Relaxed structures: Cu2HgGeS4

In Cu2HgGeS4, one Hg atom in 4 was replaced by Si, P or Mo. All runs used one cell of 32 atoms, in which the atoms and the lattice relaxed.

Cu2HgGeS4 (I-42m), relaxed in r2SCANh:
{"group": "I-42m", "cell": {"a": 5.5, "c": 10.5}, "sites": [["Cu", "4d", 0, 0.5, 0.25], ["Ge", "2b", 0, 0, 0.5], ["Hg", "2a", 0, 0, 0], ["S", "8i", 0.2247, 0.2247, 0.6334]]}

Si substituting for Hg in Cu2HgGeS4 (I-42m), 1 in 4, spin-polarized, relaxed in r2SCAN:
{"group": "I-4m2", "cell": {"a": 7.797, "c": 20.817}, "sites": [["Cu", "16j", 0.2387, 0.245, 0.876], ["Ge", "4e", 0, 0, 0.2579], ["Ge", "4f", 0, 0.5, 0.5003], ["Hg", "2b", 0, 0, 0.5], ["Hg", "2c", 0, 0.5, 0.25], ["Hg", "2d", 0, 0.5, 0.75], ["S", "8i", 0, 0.2207, 0.812], ["S", "8i", 0, 0.2235, 0.0607], ["S", "8i", 0, 0.2349, 0.3236], ["S", "8i", 0, 0.2736, 0.5701], ["Si", "2a", 0, 0, 0]]}

Si substituting for Hg in Cu2HgGeS4 (I-42m), 1 in 4, spin-polarized, relaxed in PBEsol:
{"group": "I-4m2", "cell": {"a": 7.728, "c": 20.719}, "sites": [["Cu", "16j", 0.2395, 0.2444, 0.8762], ["Ge", "4e", 0, 0, 0.2578], ["Ge", "4f", 0, 0.5, 0.5011], ["Hg", "2b", 0, 0, 0.5], ["Hg", "2c", 0, 0.5, 0.25], ["Hg", "2d", 0, 0.5, 0.75], ["S", "8i", 0, 0.2232, 0.8134], ["S", "8i", 0, 0.2268, 0.0614], ["S", "8i", 0, 0.2384, 0.3245], ["S", "8i", 0, 0.2709, 0.5708], ["Si", "2a", 0, 0, 0]]}

Si substituting for Hg in Cu2HgGeS4 (I-42m), 1 in 4, spin-polarized, relaxed in r2SCAN+D3(BJ):
{"group": "I-4m2", "cell": {"a": 7.762, "c": 20.624}, "sites": [["Cu", "16j", 0.2388, 0.2447, 0.8762], ["Ge", "4e", 0, 0, 0.2581], ["Ge", "4f", 0, 0.5, 0.0003], ["Hg", "2b", 0, 0, 0.5], ["Hg", "2c", 0, 0.5, 0.25], ["Hg", "2d", 0, 0.5, 0.75], ["S", "8i", 0, 0.2207, 0.8121], ["S", "8i", 0, 0.2244, 0.0608], ["S", "8i", 0, 0.2352, 0.324], ["S", "8i", 0, 0.274, 0.57], ["Si", "2a", 0, 0, 0]]}

P substituting for Hg in Cu2HgGeS4 (I-42m), 1 in 4, spin-polarized, relaxed in r2SCAN:
32
Lattice="5.6023 -5.4993 -0.0687 -5.6023 -5.4993 -0.0687 0 5.3729 -10.271" pbc="T T T"
Hg 0.031 -0.121 -10.329
P 5.281 -0.121 -10.329
Ge 2.762 2.644 -10.271
S 4.023 -1.388 -9.116
S -1.547 -1.634 -8.952
S 1.456 1.457 -8.887
S 1.675 -3.964 -8.848
Cu -0.002 -2.861 -7.799
Cu -2.763 -0.114 -7.753
Cu -0.077 2.814 -7.791
Cu 2.766 -0.023 -7.697
S -1.255 -4.35 -6.585
S -4.344 -1.312 -6.591
S 1.239 -1.305 -6.561
S -1.258 1.211 -6.584
Ge 0.025 -5.606 -5.209
Hg -2.774 -2.808 -5.193
Hg 2.829 -2.808 -5.193
Ge 0.025 -0.01 -5.177
S -1.258 -6.827 -3.803
S -4.344 -4.304 -3.795
S 1.239 -4.311 -3.825
S -1.255 -1.265 -3.801
Cu 2.766 -5.592 -2.69
Cu -0.077 -8.43 -2.595
Cu -2.763 -5.502 -2.634
Cu -0.002 -2.755 -2.587
S 1.456 -7.073 -1.499
S 1.675 -1.652 -1.538
S -1.547 -3.981 -1.434
S 4.023 -4.228 -1.27
Ge 2.762 -8.26 -0.115

P substituting for Hg in Cu2HgGeS4 (I-42m), 1 in 4, spin-polarized, relaxed in PBEsol (doubtful):
32
Lattice="5.5151 -5.4781 -0.0699 -5.5151 -5.4781 -0.0699 0 5.3492 -10.2105" pbc="T T T"
Ge -2.781 -2.849 -10.28
Hg 0.019 -0.124 -10.269
P 5.329 -0.124 -10.269
S 4.027 -1.378 -9.06
S 1.528 -3.989 -8.859
S -1.538 -1.587 -8.863
S 1.432 1.423 -8.825
Cu -0.05 2.798 -7.755
Cu -0.019 -2.818 -7.724
Cu -2.769 -0.058 -7.717
Cu 2.766 -0.032 -7.689
S -4.267 -1.314 -6.558
S 1.254 -1.31 -6.563
S -1.266 1.234 -6.59
S -1.245 -4.321 -6.55
Ge 0.02 -5.587 -5.155
Hg -2.741 -2.799 -5.164
Hg 2.781 -2.799 -5.164
Ge 0.02 -0.01 -5.174
S -4.267 -4.283 -3.77
S 1.254 -4.287 -3.766
S -1.245 -1.276 -3.778
S -1.266 -6.831 -3.739
Cu -0.05 -8.395 -2.573
Cu 2.766 -5.566 -2.64
Cu -2.769 -5.539 -2.612
Cu -0.019 -2.779 -2.604
S 1.432 -7.02 -1.504
S -1.538 -4.01 -1.465
S 1.528 -1.608 -1.469
S 4.027 -4.219 -1.268
Ge 2.734 -8.226 -0.119

P substituting for Hg in Cu2HgGeS4 (I-42m), 1 in 4, spin-polarized, relaxed in r2SCAN+D3(BJ):
32
Lattice="5.5738 -5.4714 -0.0666 -5.5738 -5.4714 -0.0666 0 5.3486 -10.1946" pbc="T T T"
Ge -2.824 -2.838 -10.258
Hg 0.039 -0.118 -10.25
P 5.269 -0.118 -10.25
S 4.006 -1.381 -9.047
S -1.534 -1.621 -8.882
S 1.66 -3.948 -8.783
S 1.449 1.451 -8.813
Cu -0.005 -2.848 -7.738
Cu -2.752 -0.114 -7.694
Cu -0.084 2.804 -7.74
Cu 2.754 -0.031 -7.642
S -1.251 -4.33 -6.536
S -4.322 -1.308 -6.543
S 1.233 -1.303 -6.515
S -1.255 1.208 -6.542
Ge 0.026 -5.578 -5.165
Hg -2.756 -2.792 -5.153
Hg 2.817 -2.792 -5.153
Ge 0.026 -0.007 -5.141
S -1.255 -6.793 -3.765
S -4.322 -4.276 -3.763
S 1.233 -4.281 -3.791
S -1.251 -1.254 -3.771
Cu 2.754 -5.554 -2.664
Cu -0.084 -8.389 -2.567
Cu -2.752 -5.47 -2.612
Cu -0.005 -2.736 -2.568
S 1.449 -7.036 -1.493
S 1.66 -1.636 -1.523
S -1.534 -3.963 -1.424
S 4.006 -4.204 -1.259
Ge 2.75 -8.218 -0.115

P substituting for Hg in Cu2HgGeS4 (I-42m), 1 in 4, spin-polarized, relaxed in r2SCANh:
32
Lattice="5.5931 -5.4921 -0.0657 -5.5931 -5.4921 -0.0657 0 5.3716 -10.2894" pbc="T T T"
Hg 0.016 -0.116 -10.344
P 5.273 -0.116 -10.344
Ge 2.755 2.64 -10.283
S 4.017 -1.382 -9.148
S -1.548 -1.636 -8.979
S 1.682 -3.945 -8.873
S 1.453 1.453 -8.915
Cu 0 -2.853 -7.81
Cu -2.757 -0.11 -7.766
Cu -0.075 2.812 -7.8
Cu 2.763 -0.02 -7.706
S -1.25 -4.341 -6.578
S -4.338 -1.303 -6.583
S 1.236 -1.296 -6.556
S -1.253 1.211 -6.574
Ge 0.023 -5.594 -5.216
Hg -2.77 -2.801 -5.199
Hg 2.816 -2.801 -5.199
Ge 0.023 -0.009 -5.183
S -1.253 -6.814 -3.825
S -4.338 -4.299 -3.816
S 1.236 -4.307 -3.843
S -1.25 -1.262 -3.821
Cu 2.763 -5.583 -2.693
Cu -0.075 -8.415 -2.599
Cu -2.757 -5.493 -2.633
Cu 0 -2.75 -2.589
S 1.453 -7.056 -1.484
S 1.682 -1.657 -1.526
S -1.548 -3.966 -1.42
S 4.017 -4.22 -1.25
Ge 2.755 -8.242 -0.116

P substituting for Hg in Cu2HgGeS4 (I-42m), 1 in 4, spin-polarized, relaxed in HSE06:
32
Lattice="5.6086 -5.5144 -0.0645 -5.6086 -5.5144 -0.0645 0 5.3971 -10.3968" pbc="T T T"
Hg -0.007 -0.112 -10.45
P 5.287 -0.112 -10.45
Ge 2.761 2.646 -10.387
S 4.032 -1.382 -9.263
S -1.556 -1.646 -9.084
S 1.683 -3.961 -8.993
S 1.455 1.452 -9.027
Cu 0.007 -2.858 -7.888
Cu -0.062 2.82 -7.871
Cu -2.767 -0.101 -7.849
Cu 2.772 -0.008 -7.781
S -1.25 -4.35 -6.625
S -4.347 -1.302 -6.629
S 1.243 -1.295 -6.607
S -1.257 1.218 -6.618
Ge 0.021 -5.611 -5.268
Hg -2.782 -2.811 -5.252
Hg 2.817 -2.811 -5.252
Ge 0.021 -0.011 -5.236
S -1.257 -6.84 -3.885
S -4.347 -4.32 -3.875
S 1.243 -4.327 -3.897
S -1.25 -1.272 -3.878
Cu 2.772 -5.614 -2.722
Cu -2.767 -5.521 -2.655
Cu -0.062 -8.442 -2.633
Cu 0.007 -2.764 -2.616
S 1.455 -7.074 -1.476
S 1.683 -1.661 -1.51
S -1.556 -3.976 -1.419
S 4.032 -4.24 -1.24
Ge 2.761 -8.268 -0.116

Mo substituting for Hg in Cu2HgGeS4 (I-42m), 1 in 4, spin-polarized, relaxed in r2SCAN:
{"group": "I-4m2", "cell": {"a": 7.777, "c": 20.938}, "sites": [["Cu", "16j", 0.2447, 0.246, 0.8761], ["Ge", "4e", 0, 0, 0.2545], ["Ge", "4f", 0, 0.5, 0.0011], ["Hg", "2b", 0, 0, 0.5], ["Hg", "2c", 0, 0.5, 0.25], ["Hg", "2d", 0, 0.5, 0.75], ["Mo", "2a", 0, 0, 0], ["S", "8i", 0, 0.2228, 0.8143], ["S", "8i", 0, 0.2307, 0.3212], ["S", "8i", 0, 0.2429, 0.0638], ["S", "8i", 0, 0.275, 0.5686]]}

Mo substituting for Hg in Cu2HgGeS4 (I-42m), 1 in 4, spin-polarized, relaxed in PBEsol:
{"group": "I-4m2", "cell": {"a": 7.711, "c": 20.856}, "sites": [["Cu", "16j", 0.2443, 0.2466, 0.876], ["Ge", "4e", 0, 0, 0.2547], ["Ge", "4f", 0, 0.5, 0.0018], ["Hg", "2b", 0, 0, 0.5], ["Hg", "2c", 0, 0.5, 0.25], ["Hg", "2d", 0, 0.5, 0.75], ["Mo", "2a", 0, 0, 0], ["S", "8i", 0, 0.2251, 0.8151], ["S", "8i", 0, 0.234, 0.3222], ["S", "8i", 0, 0.2387, 0.0648], ["S", "8i", 0, 0.2727, 0.5693]]}

Mo substituting for Hg in Cu2HgGeS4 (I-42m), 1 in 4, spin-polarized, relaxed in r2SCAN+D3(BJ):
{"group": "I-4m2", "cell": {"a": 7.737, "c": 20.766}, "sites": [["Cu", "16j", 0.245, 0.246, 0.8762], ["Ge", "4e", 0, 0, 0.2544], ["Ge", "4f", 0, 0.5, 0.0015], ["Hg", "2b", 0, 0, 0.5], ["Hg", "2c", 0, 0.5, 0.25], ["Hg", "2d", 0, 0.5, 0.75], ["Mo", "2a", 0, 0, 0], ["S", "8i", 0, 0.223, 0.8146], ["S", "8i", 0, 0.2308, 0.3213], ["S", "8i", 0, 0.2446, 0.0639], ["S", "8i", 0, 0.2751, 0.5686]]}
